Relaxed structures: BaGe

In BaGe, every Ba atom was replaced by Ca or Sc. Each began in the structure of BaGe, and the atoms and the lattice relaxed within its symmetry.

BaGe (Cmcm), relaxed in PBE (VASP):
{"group": "Cmcm", "cell": {"a": 5.076, "b": 12.173, "c": 4.34}, "sites": [["Ba", "4c", 0, 0.1365, 0.75], ["Ge", "4c", 0, 0.4355, 0.75]]}

CaGe (Cmcm), relaxed in PBE (VASP):
{"group": "Cmcm", "cell": {"a": 4.568, "b": 10.884, "c": 4.044}, "sites": [["Ca", "4c", 0, 0.1367, 0.75], ["Ge", "4c", 0, 0.4238, 0.75]]}

ScGe (Cmcm), relaxed in PBE (VASP):
{"group": "Cmcm", "cell": {"a": 4.026, "b": 10.139, "c": 3.79}, "sites": [["Ge", "4c", 0, 0.4097, 0.75], ["Sc", "4c", 0, 0.1361, 0.75]]}
